Relaxed structures: TiS

In TiS, one Ti atom in 18 was replaced by V, Zr or Sn. All runs used one cell of 36 atoms, in which the atoms and the lattice relaxed.

TiS (P63/mmc), relaxed in r2SCAN+SOC:
{"group": "P6_3/mmc", "cell": {"a": 3.267, "c": 6.417}, "sites": [["S", "2d", "1/3", "2/3", 0.75], ["Ti", "2a", 0, 0, 0]]}

TiS (P63/mmc), relaxed in HSEsol:
{"group": "P6_3/mmc", "cell": {"a": 3.182, "c": 6.408}, "sites": [["S", "2d", "1/3", "2/3", 0.75], ["Ti", "2a", 0, 0, 0]]}

V substituting for Ti in TiS (P63/mmc), 1 in 18, relaxed in r2SCAN:
{"group": "R-3m", "cell": {"a": 9.789, "c": 19.181}, "sites": [["S", "18h", 0.1102, 0.2203, 0.0827], ["S", "18h", 0.1106, 0.5553, 0.0835], ["S", "18h", 0.1107, 0.2215, 0.7498], ["Ti", "3b", 0, 0, 0.5], ["Ti", "6c", 0, 0, 0.1662], ["Ti", "6c", 0, 0, 0.3335], ["Ti", "18f", 0, 0.332, 0], ["Ti", "18g", 0, 0.3337, 0.5], ["V", "3a", 0, 0, 0]]}

V substituting for Ti in TiS (P63/mmc), 1 in 18, relaxed in PBEsol:
{"group": "R-3m", "cell": {"a": 9.606, "c": 19.159}, "sites": [["S", "18h", 0.1101, 0.2201, 0.0827], ["S", "18h", 0.1105, 0.5552, 0.0835], ["S", "18h", 0.1108, 0.2215, 0.7498], ["Ti", "3b", 0, 0, 0.5], ["Ti", "6c", 0, 0, 0.1663], ["Ti", "6c", 0, 0, 0.3336], ["Ti", "18f", 0, 0.3321, 0], ["Ti", "18g", 0, 0.3339, 0.5], ["V", "3a", 0, 0, 0]]}

V substituting for Ti in TiS (P63/mmc), 1 in 18, relaxed in r2SCAN+SOC:
{"group": "R-3m", "cell": {"a": 9.789, "c": 19.182}, "sites": [["S", "18h", 0.1102, 0.2203, 0.0827], ["S", "18h", 0.1106, 0.5553, 0.0834], ["S", "18h", 0.1107, 0.2215, 0.7498], ["Ti", "3b", 0, 0, 0.5], ["Ti", "6c", 0, 0, 0.1662], ["Ti", "6c", 0, 0, 0.3335], ["Ti", "18f", 0, 0.332, 0], ["Ti", "18g", 0, 0.3337, 0.5], ["V", "3a", 0, 0, 0]]}

V substituting for Ti in TiS (P63/mmc), 1 in 18, relaxed in HSE06:
{"group": "R-3m", "cell": {"a": 9.632, "c": 19.261}, "sites": [["S", "18h", 0.1101, 0.2202, 0.0829], ["S", "18h", 0.1105, 0.5552, 0.0833], ["S", "18h", 0.1108, 0.2216, 0.7498], ["Ti", "3b", 0, 0, 0.5], ["Ti", "6c", 0, 0, 0.1664], ["Ti", "6c", 0, 0, 0.3336], ["Ti", "18f", 0, 0.3315, 0], ["Ti", "18g", 0, 0.3335, 0.5], ["V", "3a", 0, 0, 0]]}

V substituting for Ti in TiS (P63/mmc), 1 in 18, relaxed in HSEsol:
{"group": "R-3m", "cell": {"a": 9.54, "c": 19.136}, "sites": [["S", "18h", 0.11, 0.2201, 0.0828], ["S", "18h", 0.1104, 0.5552, 0.0834], ["S", "18h", 0.1108, 0.2216, 0.7497], ["Ti", "3b", 0, 0, 0.5], ["Ti", "6c", 0, 0, 0.1664], ["Ti", "6c", 0, 0, 0.3336], ["Ti", "18f", 0, 0.3316, 0], ["Ti", "18g", 0, 0.3337, 0.5], ["V", "3a", 0, 0, 0]]}

Zr substituting for Ti in TiS (P63/mmc), 1 in 18, relaxed in r2SCAN:
{"group": "R-3m", "cell": {"a": 9.833, "c": 19.364}, "sites": [["S", "18h", 0.106, 0.553, 0.7521], ["S", "18h", 0.1104, 0.5552, 0.417], ["S", "18h", 0.1107, 0.2215, 0.4162], ["Ti", "3b", 0, 0, 0.5], ["Ti", "6c", 0, 0, 0.1673], ["Ti", "6c", 0, 0, 0.333], ["Ti", "18f", 0, 0.3336, 0], ["Ti", "18g", 0, 0.3315, 0.5], ["Zr", "3a", 0, 0, 0]]}

Zr substituting for Ti in TiS (P63/mmc), 1 in 18, relaxed in PBEsol:
{"group": "R-3m", "cell": {"a": 9.654, "c": 19.333}, "sites": [["S", "18h", 0.1056, 0.5528, 0.7519], ["S", "18h", 0.1106, 0.5553, 0.417], ["S", "18h", 0.1107, 0.2214, 0.4164], ["Ti", "3b", 0, 0, 0.5], ["Ti", "6c", 0, 0, 0.1671], ["Ti", "6c", 0, 0, 0.333], ["Ti", "18f", 0, 0.3343, 0], ["Ti", "18g", 0, 0.3318, 0.5], ["Zr", "3a", 0, 0, 0]]}

Zr substituting for Ti in TiS (P63/mmc), 1 in 18, relaxed in r2SCAN+SOC:
{"group": "R-3m", "cell": {"a": 9.833, "c": 19.365}, "sites": [["S", "18h", 0.106, 0.553, 0.7522], ["S", "18h", 0.1104, 0.5552, 0.417], ["S", "18h", 0.1107, 0.2214, 0.4162], ["Ti", "3b", 0, 0, 0.5], ["Ti", "6c", 0, 0, 0.1673], ["Ti", "6c", 0, 0, 0.333], ["Ti", "18f", 0, 0.3335, 0], ["Ti", "18g", 0, 0.3314, 0.5], ["Zr", "3a", 0, 0, 0]]}

Zr substituting for Ti in TiS (P63/mmc), 1 in 18, relaxed in HSE06:
{"group": "R-3m", "cell": {"a": 9.672, "c": 19.461}, "sites": [["S", "18h", 0.1058, 0.5529, 0.752], ["S", "18h", 0.1106, 0.5553, 0.4169], ["S", "18h", 0.1108, 0.2216, 0.4165], ["Ti", "3b", 0, 0, 0.5], ["Ti", "6c", 0, 0, 0.1671], ["Ti", "6c", 0, 0, 0.3331], ["Ti", "18f", 0, 0.3346, 0], ["Ti", "18g", 0, 0.3321, 0.5], ["Zr", "3a", 0, 0, 0]]}

Zr substituting for Ti in TiS (P63/mmc), 1 in 18, relaxed in HSEsol:
{"group": "R-3m", "cell": {"a": 9.585, "c": 19.327}, "sites": [["S", "18h", 0.1056, 0.5528, 0.752], ["S", "18h", 0.1107, 0.5553, 0.4169], ["S", "18h", 0.1108, 0.2215, 0.4165], ["Ti", "3b", 0, 0, 0.5], ["Ti", "6c", 0, 0, 0.167], ["Ti", "6c", 0, 0, 0.3331], ["Ti", "18f", 0, 0.3347, 0], ["Ti", "18g", 0, 0.3321, 0.5], ["Zr", "3a", 0, 0, 0]]}

Sn substituting for Ti in TiS (P63/mmc), 1 in 18, relaxed in r2SCAN:
{"group": "R-3m", "cell": {"a": 9.958, "c": 19.345}, "sites": [["S", "18h", 0.0966, 0.5483, 0.754], ["S", "18h", 0.1103, 0.2205, 0.4181], ["S", "18h", 0.1104, 0.2208, 0.7498], ["Sn", "3a", 0, 0, 0], ["Ti", "3b", 0, 0, 0.5], ["Ti", "6c", 0, 0, 0.1672], ["Ti", "6c", 0, 0, 0.3333], ["Ti", "18f", 0, 0.3495, 0], ["Ti", "18g", 0, 0.3349, 0.5]]}

Sn substituting for Ti in TiS (P63/mmc), 1 in 18, relaxed in PBEsol:
{"group": "R-3m", "cell": {"a": 9.738, "c": 19.381}, "sites": [["S", "18h", 0.0981, 0.5491, 0.755], ["S", "18h", 0.1106, 0.2213, 0.4169], ["S", "18h", 0.111, 0.2219, 0.7496], ["Sn", "3a", 0, 0, 0], ["Ti", "3b", 0, 0, 0.5], ["Ti", "6c", 0, 0, 0.1677], ["Ti", "6c", 0, 0, 0.333], ["Ti", "18f", 0, 0.3409, 0], ["Ti", "18g", 0, 0.3333, 0.5]]}

Sn substituting for Ti in TiS (P63/mmc), 1 in 18, relaxed in r2SCAN+SOC:
{"group": "R-3m", "cell": {"a": 9.959, "c": 19.345}, "sites": [["S", "18h", 0.0966, 0.5483, 0.754], ["S", "18h", 0.1103, 0.2205, 0.4181], ["S", "18h", 0.1104, 0.2208, 0.7498], ["Sn", "3a", 0, 0, 0], ["Ti", "3b", 0, 0, 0.5], ["Ti", "6c", 0, 0, 0.1672], ["Ti", "6c", 0, 0, 0.3333], ["Ti", "18f", 0, 0.3495, 0], ["Ti", "18g", 0, 0.3349, 0.5]]}

Sn substituting for Ti in TiS (P63/mmc), 1 in 18, relaxed in HSE06:
{"group": "R-3m", "cell": {"a": 9.789, "c": 19.49}, "sites": [["S", "18h", 0.097, 0.5485, 0.7541], ["S", "18h", 0.1105, 0.2209, 0.749], ["S", "18h", 0.1107, 0.2213, 0.4187], ["Sn", "3a", 0, 0, 0], ["Ti", "3b", 0, 0, 0.5], ["Ti", "6c", 0, 0, 0.1672], ["Ti", "6c", 0, 0, 0.3338], ["Ti", "18f", 0, 0.3508, 0], ["Ti", "18g", 0, 0.3396, 0.5]]}

Sn substituting for Ti in TiS (P63/mmc), 1 in 18, relaxed in HSEsol:
{"group": "R-3m", "cell": {"a": 9.663, "c": 19.397}, "sites": [["S", "18h", 0.0985, 0.5493, 0.7546], ["S", "18h", 0.1108, 0.2216, 0.4177], ["S", "18h", 0.1111, 0.2221, 0.7491], ["Sn", "3a", 0, 0, 0], ["Ti", "3b", 0, 0, 0.5], ["Ti", "6c", 0, 0, 0.1679], ["Ti", "6c", 0, 0, 0.3332], ["Ti", "18f", 0, 0.3437, 0], ["Ti", "18g", 0, 0.3377, 0.5]]}
